Relaxed structures: MgBi2TiO6

One point defect at a time was put into MgBi2TiO6: Bi vacancy (site 1 of 2); Bi vacancy (site 2 of 2); Ti-on-Bi antisite (site 2 of 2). The perfect cell has 30 atoms. Its lattice was held, and the atoms relaxed.

MgBi2TiO6 (R3), relaxed in LDA (VASP):
{"group": "R3", "cell": {"a": 5.523, "c": 13.641}, "sites": [["Bi", "3a", 0, 0, 0.4915], ["Bi", "3a", 0, 0, 0.9859], ["Mg", "3a", 0, 0, 0.2134], ["O", "9b", 0.1003, 0.3619, 0.281], ["O", "9b", 0.1029, 0.7644, 0.7795], ["Ti", "3a", 0, 0, 0.7146]]}

A neutral Bi vacancy (site 1 of 2) in MgBi2TiO6 (R3), 30-atom cell, spin-polarized, relaxed in LDA (VASP):
29
Lattice="-5.5228 0 0 2.7614 -4.7829 0 0 0 13.6405" pbc="T T T"
Bi 0 0 0.27
O -3.8 -2.716 0.693
O -1.271 -1.933 0.693
O -3.213 -0.134 0.693
Mg 0 -3.189 1.606
Bi -2.761 -1.594 2.478
O 1.149 -4.351 2.977
O -1.581 -3.603 2.977
O 0.432 -1.612 2.977
Ti 0 0 4.138
Bi 0 -3.189 4.578
O -3.36 -3.219 5.074
O -1.055 -1.3 5.074
O -3.87 -0.264 5.074
Mg -2.761 -1.594 6.161
O -1.588 -2.667 7.607
O -4.277 -2.074 7.607
O -2.419 -0.042 7.607
Ti 0 -3.189 8.38
Bi -2.761 -1.594 9.084
O -0.845 -4.501 9.902
O 1.559 -3.264 9.902
O -0.714 -1.8 9.902
Mg 0 0 10.765
Bi 0 -3.189 11.651
O -2.334 -3.23 12.134
O -4.392 -1.146 12.134
O -1.558 -0.406 12.134
Ti -2.761 -1.594 13.024

A neutral Bi vacancy (site 2 of 2) in MgBi2TiO6 (R3), 30-atom cell, spin-polarized, relaxed in LDA (VASP):
29
Lattice="-5.5228 0 0 2.7614 -4.7829 0 0 0 13.6405" pbc="T T T"
O -3.854 -2.588 0.698
O -1.355 -2.043 0.698
O -3.076 -0.152 0.698
Mg 0 -3.189 1.575
Bi -2.761 -1.594 2.368
O 1.15 -4.291 3.051
O -1.53 -3.633 3.051
O 0.38 -1.641 3.051
Ti 0 0 3.872
Bi 0 -3.189 4.735
O -3.21 -3.329 5.277
O -1.034 -1.116 5.277
O -4.04 -0.338 5.277
Mg -2.761 -1.594 6.217
Bi 0 0 6.948
O -1.586 -2.703 7.566
O -4.309 -2.058 7.566
O -2.389 -0.022 7.566
Ti 0 -3.189 8.388
Bi -2.761 -1.594 9.419
O -1.05 -4.318 9.825
O 1.503 -3.534 9.825
O -0.453 -1.714 9.825
Mg 0 0 10.93
Bi 0 -3.189 11.379
O -2.008 -3.028 11.939
O -4.38 -1.53 11.939
O -1.896 -0.225 11.939
Ti -2.761 -1.594 13.146

A neutral Ti-on-Bi antisite (site 2 of 2) in MgBi2TiO6 (R3), 30-atom cell, spin-polarized, relaxed in LDA (VASP):
30
Lattice="-5.5228 0 0 2.7614 -4.7829 0 0 0 13.6405" pbc="T T T"
O -3.594 -3.137 0.67
O -1.009 -1.545 0.67
O -3.681 -0.102 0.67
Mg 0 -3.189 1.567
Bi -2.761 -1.594 2.434
O 1.103 -4.362 3.024
O -1.568 -3.557 3.024
O 0.464 -1.646 3.024
Ti 0 0 3.878
Bi 0 -3.189 4.743
O -3.199 -3.325 5.235
O -1.044 -1.108 5.235
O -4.041 -0.35 5.235
Mg -2.761 -1.594 6.179
Bi 0 0 6.928
O -1.585 -2.703 7.553
O -4.31 -2.058 7.553
O -2.389 -0.021 7.553
Ti 0 -3.189 8.461
Bi -2.761 -1.594 9.289
O -1.037 -4.311 9.82
O 1.491 -3.525 9.82
O -0.454 -1.729 9.82
Mg 0 0 10.739
Bi 0 -3.189 11.524
O -2.347 -3.256 12.183
O -4.408 -1.122 12.183
O -1.529 -0.404 12.183
Ti -2.761 -1.594 13.097
Ti 0 0 13.584
